Relaxed structures: BiTaO4

In BiTaO4, one Bi atom in 4 (site 1 of 2) was replaced by Mg, As or Cd. All runs used one cell of 24 atoms, in which the atoms and the lattice relaxed.

Mg substituting for Bi (site 1 of 2) in BiTaO4 (P-1), 1 in 4, spin-polarized, relaxed in HSE06:
24
Lattice="5.3838 0.0611 -0.0505 -0.3507 7.6645 0.126 -0.0926 -1.556 7.4567" pbc="T T T"
O 1.672 5.147 0.523
O 5.222 1.081 0.95
Bi 3.749 6.668 1.106
O 2.659 0.635 1.407
Ta 3.761 2.326 1.404
O 4.806 3.962 1.582
O 2.12 3.033 2.245
Ta 1.04 4.654 2.389
O 0.066 6.395 2.571
Mg 1.09 0.656 2.711
O 2.667 5.729 2.95
O 4.505 1.808 3.306
O 0.555 4.273 4.228
O 2.192 0.625 4.491
Bi 3.86 5.411 4.73
Ta 3.791 1.452 5.009
O 4.805 -0.261 5.102
O 2.915 3.233 5.321
O 0.147 2.161 5.985
Ta 1.173 3.714 6.133
O 2.25 5.598 6.117
Bi 1.26 -0.355 6.544
O -0.24 5.035 6.565
O 3.22 1.053 7.017

Mg substituting for Bi (site 1 of 2) in BiTaO4 (P-1), 1 in 4, spin-polarized, relaxed in PBEsol:
24
Lattice="5.3696 0.0564 -0.0401 -0.3557 7.6322 0.1453 -0.0769 -1.5295 7.4455" pbc="T T T"
O 1.707 5.094 0.552
O 5.202 1.094 0.939
Bi 3.716 6.614 1.093
O 2.624 0.633 1.376
Ta 3.739 2.331 1.415
O 4.749 3.993 1.586
O 2.077 2.979 2.279
Ta 1.035 4.644 2.403
O 0.039 6.377 2.614
Mg 1.068 0.702 2.723
O 2.618 5.72 2.96
O 4.523 1.819 3.294
O 0.563 4.23 4.249
O 2.205 0.632 4.476
Bi 3.884 5.39 4.713
Ta 3.803 1.45 5.01
O 4.823 -0.239 5.12
O 2.94 3.246 5.304
O 0.173 2.138 6.005
Ta 1.198 3.705 6.143
O 2.276 5.574 6.155
Bi 1.276 -0.336 6.578
O -0.203 5.016 6.61
O 3.207 1.101 7.013

Mg substituting for Bi (site 1 of 2) in BiTaO4 (P-1), 1 in 4, spin-polarized, relaxed in r2SCAN:
24
Lattice="5.388 0.0604 -0.0455 -0.3517 7.6482 0.1254 -0.0854 -1.553 7.4666" pbc="T T T"
O 1.695 5.114 0.534
O 5.228 1.097 0.939
Bi 3.743 6.634 1.096
O 2.654 0.629 1.394
Ta 3.756 2.332 1.401
O 4.786 3.98 1.59
O 2.1 2.998 2.263
Ta 1.041 4.651 2.4
O 0.062 6.393 2.586
Mg 1.084 0.695 2.714
O 2.649 5.723 2.953
O 4.532 1.807 3.303
O 0.569 4.245 4.241
O 2.204 0.626 4.476
Bi 3.876 5.386 4.725
Ta 3.802 1.44 5.004
O 4.817 -0.261 5.124
O 2.934 3.228 5.322
O 0.158 2.141 6.003
O 2.271 5.58 6.143
Ta 1.188 3.696 6.15
Bi 1.259 -0.357 6.577
O -0.215 5.018 6.596
O 3.219 1.072 7.027

As substituting for Bi (site 1 of 2) in BiTaO4 (P-1), 1 in 4, relaxed in HSE06:
24
Lattice="5.524 -0.0071 -0.0411 -0.4568 7.6811 0.0456 -0.0591 -1.6368 7.7179" pbc="T T T"
O 1.608 5.188 0.419
Bi 3.492 6.503 0.918
O 5.294 0.942 1.245
O 2.53 0.494 1.405
Ta 3.83 2.357 1.522
O 4.907 3.886 1.704
O 2.134 3.083 2.055
Ta 1.115 4.66 2.449
O 0.071 6.438 2.41
As 1.039 0.465 2.526
O 2.662 5.749 2.772
O 4.146 1.827 3.485
O 0.839 4.304 4.268
Bi 3.891 5.412 4.884
O 2.425 0.234 4.976
O 5.069 -0.296 5.229
Ta 3.905 1.354 5.263
O 2.896 3.005 5.697
O 0.078 2.2 6.091
Ta 1.163 3.696 6.268
O 2.352 5.523 6.416
O -0.219 5.07 6.602
Bi 1.368 -0.455 6.681
O 3.502 0.808 7.383

As substituting for Bi (site 1 of 2) in BiTaO4 (P-1), 1 in 4, relaxed in PBEsol:
24
Lattice="5.4951 -0.0081 -0.0336 -0.4558 7.6375 0.0515 -0.0487 -1.6206 7.6289" pbc="T T T"
O 1.634 5.108 0.452
Bi 3.556 6.475 0.892
O 5.268 0.975 1.172
O 2.537 0.522 1.405
Ta 3.794 2.361 1.511
O 4.831 3.942 1.663
O 2.082 3.028 2.094
Ta 1.1 4.655 2.422
O 0.052 6.43 2.402
As 1.04 0.523 2.534
O 2.64 5.725 2.804
O 4.204 1.85 3.427
O 0.771 4.277 4.258
O 2.404 0.247 4.841
Bi 3.89 5.307 4.787
O 5.053 -0.32 5.145
Ta 3.905 1.322 5.206
O 2.916 3.015 5.603
O 0.121 2.122 6.059
Ta 1.17 3.662 6.216
O 2.348 5.483 6.362
Bi 1.362 -0.438 6.615
O -0.233 4.999 6.626
O 3.442 0.834 7.263

As substituting for Bi (site 1 of 2) in BiTaO4 (P-1), 1 in 4, relaxed in r2SCAN:
24
Lattice="5.5241 -0.0075 -0.0382 -0.4576 7.6584 0.0201 -0.0551 -1.6573 7.7018" pbc="T T T"
O 1.609 5.16 0.417
Bi 3.526 6.479 0.884
O 5.3 0.946 1.221
O 2.535 0.496 1.4
Ta 3.826 2.353 1.507
O 4.888 3.903 1.685
O 2.121 3.062 2.044
Ta 1.114 4.653 2.433
O 0.066 6.43 2.402
As 1.046 0.485 2.531
O 2.662 5.739 2.769
O 4.159 1.826 3.461
O 0.833 4.275 4.257
Bi 3.888 5.34 4.828
O 2.424 0.2 4.932
O 5.075 -0.332 5.189
Ta 3.908 1.314 5.237
O 2.906 2.974 5.679
O 0.09 2.145 6.074
Ta 1.164 3.655 6.251
O 2.359 5.484 6.393
O -0.224 5.024 6.6
Bi 1.359 -0.47 6.668
O 3.502 0.781 7.344

Cd substituting for Bi (site 1 of 2) in BiTaO4 (P-1), 1 in 4, spin-polarized, relaxed in HSE06:
24
Lattice="5.4643 0.0519 -0.009 -0.3702 7.7779 0.1041 -0.0329 -1.5975 7.4851" pbc="T T T"
O 1.551 5.353 0.506
O 5.254 0.963 1.054
Bi 3.757 6.739 1.067
O 2.727 0.588 1.365
Ta 3.875 2.288 1.464
O 4.965 3.868 1.578
O 2.191 3.088 2.158
Ta 1.093 4.633 2.342
O -0.169 6.288 2.693
Cd 1.123 0.553 2.921
O 2.622 5.831 2.902
O 4.413 1.895 3.398
O 0.657 4.27 4.183
Bi 4.029 5.663 4.623
O 2.35 0.552 4.729
O 5.03 -0.175 5.095
Ta 3.931 1.544 5.181
O 2.96 3.238 5.445
O 0.168 2.28 5.994
Ta 1.223 3.835 6.087
O 2.349 5.697 6.065
O -0.192 5.208 6.439
Bi 1.43 -0.408 6.576
O 3.398 0.997 7.1

Cd substituting for Bi (site 1 of 2) in BiTaO4 (P-1), 1 in 4, spin-polarized, relaxed in PBEsol:
24
Lattice="5.4346 0.0523 0.001 -0.3666 7.6972 0.1358 -0.0197 -1.5495 7.4818" pbc="T T T"
O 1.639 5.212 0.536
O 5.218 1.01 0.999
Bi 3.736 6.647 1.07
O 2.68 0.599 1.323
Ta 3.828 2.313 1.464
O 4.882 3.922 1.596
O 2.134 3.003 2.242
Ta 1.088 4.618 2.38
O -0.132 6.273 2.7
Cd 1.108 0.626 2.917
O 2.596 5.777 2.939
O 4.453 1.878 3.374
O 0.624 4.232 4.233
O 2.347 0.583 4.708
Bi 4.015 5.541 4.667
O 5.005 -0.177 5.152
Ta 3.94 1.52 5.167
O 3.008 3.285 5.378
O 0.212 2.223 6.025
Ta 1.26 3.797 6.124
O 2.349 5.644 6.136
Bi 1.397 -0.365 6.634
O -0.149 5.127 6.553
O 3.342 1.109 7.106

Cd substituting for Bi (site 1 of 2) in BiTaO4 (P-1), 1 in 4, spin-polarized, relaxed in r2SCAN:
24
Lattice="5.4584 0.056 0.0012 -0.3632 7.7279 0.114 -0.0203 -1.5773 7.5016" pbc="T T T"
O 1.601 5.267 0.519
O 5.247 0.994 1.02
Bi 3.764 6.677 1.071
O 2.717 0.585 1.355
Ta 3.857 2.299 1.459
O 4.928 3.896 1.602
O 2.157 3.025 2.214
Ta 1.094 4.617 2.369
O -0.14 6.28 2.693
Cd 1.113 0.615 2.928
O 2.618 5.787 2.923
O 4.459 1.88 3.393
O 0.643 4.246 4.218
O 2.367 0.563 4.727
Bi 4.034 5.589 4.657
O 5.036 -0.179 5.141
Ta 3.947 1.53 5.178
O 3 3.261 5.418
O 0.204 2.24 6.018
Ta 1.251 3.805 6.124
O 2.363 5.667 6.115
O -0.157 5.157 6.512
Bi 1.408 -0.386 6.622
O 3.385 1.062 7.124
